Relaxed structures: Cd3Se2Te

Films of Cd3Se2Te with (010) faces were cut to different thicknesses. Each has the bulk's composition, and bare surfaces. Indices refer to the conventional cell of the ordered crystal (Cc). On the hexagonal axes of the simpler crystal in which Se and Te aren't told apart, (010) is of the type {10-10}. The in-plane lattice was held at the bulk's, and all atoms relaxed.

Cd3Se2Te (Cc), relaxed in HSE06:
{"group": "Cc", "cell": {"a": 13.318, "b": 7.697, "c": 8.503, "beta": 121.41}, "sites": [["Cd", "4a", 0.0858, 0.4314, 0.0127], ["Cd", "4a", 0.2573, 0.0887, 0.4967], ["Cd", "4a", 0.4067, 0.4057, 0.9907], ["Se", "4a", 0.2083, 0.4187, 0.3809], ["Se", "4a", 0.375, 0.0808, 0.8684], ["Te", "4a", 0.0428, 0.0871, 0.8781]]}

Cd3Se2Te (Cc), relaxed in PBEsol:
{"group": "Cc", "cell": {"a": 13.171, "b": 7.612, "c": 8.415, "beta": 121.39}, "sites": [["Cd", "4a", 0.086, 0.4315, 0.0144], ["Cd", "4a", 0.2571, 0.0885, 0.4955], ["Cd", "4a", 0.4067, 0.405, 0.9906], ["Se", "4a", 0.2085, 0.4191, 0.382], ["Se", "4a", 0.3748, 0.0805, 0.8669], ["Te", "4a", 0.0427, 0.0875, 0.8782]]}

Cd3Se2Te (Cc), relaxed in r2SCAN:
{"group": "Cc", "cell": {"a": 13.291, "b": 7.686, "c": 8.493, "beta": 121.39}, "sites": [["Cd", "4a", 0.086, 0.432, 0.0142], ["Cd", "4a", 0.2573, 0.0884, 0.4959], ["Cd", "4a", 0.4065, 0.4054, 0.9904], ["Se", "4a", 0.2084, 0.4186, 0.3817], ["Se", "4a", 0.3749, 0.0809, 0.8673], ["Te", "4a", 0.0427, 0.0879, 0.8781]]}

The (010) surface of Cd3Se2Te (Cc), 3.8 Å film, relaxed in HSE06:
12
Lattice="11.4731 0.0059 0 -1.1616 8.423 0 0 0 14.4471" pbc="T T F"
Te 4.4 6.89 6.042
Se 9.02 1.314 6.388
Se 0.924 4.059 6.405
Cd 1.827 6.431 6.997
Cd 6.55 0.853 7.06
Cd 9.926 3.649 7.087
Cd 2.408 2.219 7.45
Cd 5.969 5.065 7.387
Cd 9.345 7.861 7.36
Se 0.343 8.271 8.042
Se 8.439 5.525 8.059
Te 4.981 2.678 8.405

The (010) surface of Cd3Se2Te (Cc), 3.8 Å film, relaxed in PBEsol:
12
Lattice="11.3503 -0.0001 0 -1.1536 8.3361 0 0 0 14.4471" pbc="T T F"
Te 4.351 6.811 6.036
Se 8.928 1.289 6.352
Se 0.912 4.018 6.369
Cd 1.798 6.37 7.001
Cd 6.481 0.843 7.057
Cd 9.815 3.607 7.082
Cd 2.375 2.202 7.446
Cd 5.904 5.011 7.39
Cd 9.238 7.775 7.365
Se 8.352 5.457 8.096
Se 0.336 8.186 8.078
Te 4.928 2.643 8.411

The (010) surface of Cd3Se2Te (Cc), 3.8 Å film, relaxed in r2SCAN:
12
Lattice="11.4548 -0.0002 0 -1.1642 8.4129 0 0 0 14.4471" pbc="T T F"
Te 4.39 6.878 6.032
Se 9.005 1.308 6.379
Se 0.92 4.054 6.399
Cd 1.822 6.422 7.002
Cd 6.539 0.848 7.065
Cd 9.908 3.639 7.093
Cd 2.404 2.216 7.445
Cd 5.957 5.054 7.382
Cd 9.325 7.846 7.354
Se 0.337 8.261 8.049
Se 8.423 5.514 8.068
Te 4.972 2.672 8.415

The (010) surface of Cd3Se2Te (Cc), 7.6 Å film, relaxed in HSE06:
24
Lattice="11.4731 0.0059 0 -1.1616 8.423 0 0 0 18.2533" pbc="T T F"
Te 4.259 7.06 6.107
Se 8.973 1.381 6.404
Se 0.793 4.201 6.381
Cd 2.234 2.285 7.235
Cd 5.939 5.212 7.157
Cd 9.299 7.967 7.35
Cd 6.805 0.54 7.63
Cd 10.094 3.424 7.645
Cd 2.075 6.142 7.628
Te 4.927 2.72 7.87
Se 8.393 5.579 8.001
Se 0.341 8.303 7.997
Se 2.656 5.576 10.253
Se 6.078 8.306 10.256
Te 10.664 2.723 10.383
Cd 1.069 0.538 10.624
Cd 4.357 3.422 10.609
Cd 7.812 6.145 10.625
Cd 3.562 7.964 10.903
Cd 7.971 2.288 11.018
Cd 0.203 5.209 11.096
Se 3.236 1.378 11.85
Se 6.53 4.204 11.872
Te 9.996 7.063 12.147

The (010) surface of Cd3Se2Te (Cc), 7.6 Å film, relaxed in PBEsol:
24
Lattice="11.3503 -0.0001 0 -1.1536 8.3361 0 0 0 18.2533" pbc="T T F"
Te 4.199 6.999 6.131
Se 8.867 1.373 6.415
Se 0.771 4.169 6.393
Cd 5.857 5.175 7.214
Cd 2.194 2.279 7.29
Cd 9.182 7.899 7.402
Cd 6.749 0.509 7.675
Cd 9.995 3.368 7.689
Cd 2.065 6.059 7.666
Te 4.883 2.675 7.87
Se 8.311 5.507 8.008
Se 0.346 8.202 7.997
Se 2.635 5.507 10.245
Se 6.021 8.202 10.256
Te 10.559 2.675 10.383
Cd 1.073 0.509 10.578
Cd 4.32 3.368 10.564
Cd 7.74 6.059 10.588
Cd 3.506 7.899 10.852
Cd 7.869 2.279 10.964
Cd 0.182 5.175 11.04
Se 3.191 1.373 11.838
Se 6.446 4.169 11.861
Te 9.874 6.999 12.122

The (010) surface of Cd3Se2Te (Cc), 7.6 Å film, relaxed in r2SCAN:
24
Lattice="11.4548 -0.0002 0 -1.1642 8.4129 0 0 0 18.2533" pbc="T T F"
Te 4.246 7.05 6.098
Se 8.957 1.38 6.405
Se 0.781 4.201 6.385
Cd 5.918 5.217 7.189
Cd 2.213 2.292 7.269
Cd 9.273 7.966 7.382
Cd 6.803 0.52 7.639
Cd 2.079 6.125 7.636
Cd 10.078 3.409 7.668
Te 4.923 2.705 7.856
Se 8.383 5.564 8.003
Se 0.345 8.282 7.997
Se 2.656 5.564 10.25
Se 6.072 8.282 10.256
Te 10.651 2.705 10.397
Cd 1.076 0.52 10.614
Cd 4.351 3.409 10.586
Cd 7.807 6.125 10.617
Cd 3.545 7.966 10.871
Cd 7.941 2.292 10.985
Cd 0.191 5.217 11.065
Se 3.23 1.38 11.848
Se 6.509 4.201 11.869
Te 9.974 7.05 12.156

The (010) surface of Cd3Se2Te (Cc), 11.4 Å film, relaxed in HSE06:
36
Lattice="11.4731 0.0059 0 -1.1616 8.423 0 0 0 22.0595" pbc="T T F"
Te 4.208 7.122 6.143
Se 8.911 1.407 6.39
Se 0.78 4.264 6.366
Cd 5.882 5.23 7.094
Cd 2.228 2.342 7.175
Cd 9.273 8.004 7.288
Cd 10.061 3.461 7.581
Cd 6.787 0.562 7.704
Cd 2.059 6.162 7.694
Te 4.908 2.746 7.884
Se 8.351 5.602 7.892
Se 0.332 8.342 7.879
Te 10.647 2.756 10.292
Se 2.645 5.603 10.302
Se 6.052 8.304 10.298
Cd 1.049 0.638 10.437
Cd 7.701 6.161 10.463
Cd 4.326 3.516 10.569
Cd 3.745 7.728 11.491
Cd 8.282 1.95 11.597
Cd 0.468 4.85 11.623
Se 3.226 1.391 11.757
Se 6.633 4.093 11.761
Te 10.066 6.968 11.767
Se 8.932 1.39 14.168
Se 0.913 4.13 14.18
Te 4.327 6.958 14.175
Cd 2.639 1.951 14.366
Cd 6.206 4.773 14.356
Cd 9.48 7.672 14.479
Cd 9.853 3.792 14.771
Cd 1.647 6.554 14.885
Cd 6.463 1.019 14.966
Se 1.361 0.053 15.694
Se 8.33 5.618 15.67
Te 4.789 2.911 15.916

The (010) surface of Cd3Se2Te (Cc), 11.4 Å film, relaxed in PBEsol:
36
Lattice="11.3503 -0.0001 0 -1.1536 8.3361 0 0 0 22.0595" pbc="T T F"
Te 4.147 7.057 6.187
Se 8.806 1.395 6.413
Se 0.766 4.228 6.391
Cd 5.799 5.192 7.184
Cd 2.19 2.333 7.262
Cd 9.156 7.936 7.367
Cd 9.956 3.413 7.62
Cd 2.04 6.083 7.742
Cd 6.726 0.538 7.75
Te 4.864 2.702 7.926
Se 8.269 5.532 7.926
Se 0.335 8.24 7.907
Te 10.534 2.723 10.296
Se 2.612 5.546 10.313
Se 5.99 8.203 10.306
Cd 1.039 0.629 10.428
Cd 7.622 6.082 10.465
Cd 4.277 3.485 10.57
Cd 3.7 7.653 11.49
Cd 8.199 1.914 11.595
Cd 0.462 4.797 11.631
Se 3.189 1.378 11.746
Se 6.567 4.035 11.754
Te 9.957 6.891 11.764
Se 8.846 1.364 14.133
Te 4.288 6.87 14.133
Se 0.912 4.072 14.153
Cd 2.617 1.915 14.317
Cd 6.15 4.707 14.309
Cd 9.379 7.581 14.439
Cd 9.733 3.768 14.693
Cd 1.613 6.501 14.798
Cd 6.375 1.024 14.876
Se 8.229 5.563 15.647
Se 1.342 0.06 15.668
Te 4.724 2.889 15.873

The (010) surface of Cd3Se2Te (Cc), 11.4 Å film, relaxed in r2SCAN:
36
Lattice="11.4548 -0.0002 0 -1.1642 8.4129 0 0 0 22.0595" pbc="T T F"
Te 4.193 7.113 6.135
Se 8.894 1.404 6.388
Se 0.771 4.265 6.365
Cd 5.857 5.234 7.132
Cd 2.209 2.353 7.214
Cd 9.246 8.004 7.327
Cd 10.04 3.452 7.587
Cd 6.781 0.546 7.708
Cd 2.056 6.151 7.699
Te 4.903 2.733 7.893
Se 8.338 5.588 7.898
Se 0.334 8.325 7.88
Te 10.633 2.742 10.291
Se 2.641 5.598 10.3
Se 6.043 8.278 10.294
Cd 1.056 0.631 10.432
Cd 7.689 6.136 10.464
Cd 4.318 3.515 10.57
Cd 3.736 7.722 11.49
Cd 8.271 1.93 11.595
Cd 0.474 4.837 11.627
Se 3.223 1.391 11.759
Se 6.626 4.071 11.765
Te 10.051 6.948 11.768
Se 8.92 1.382 14.162
Se 0.917 4.118 14.179
Te 4.321 6.939 14.167
Cd 2.639 1.945 14.36
Cd 6.199 4.753 14.352
Cd 9.458 7.659 14.472
Cd 9.828 3.797 14.732
Cd 1.627 6.56 14.845
Cd 6.439 1.027 14.928
Se 1.353 0.059 15.695
Se 8.312 5.61 15.672
Te 4.776 2.907 15.925
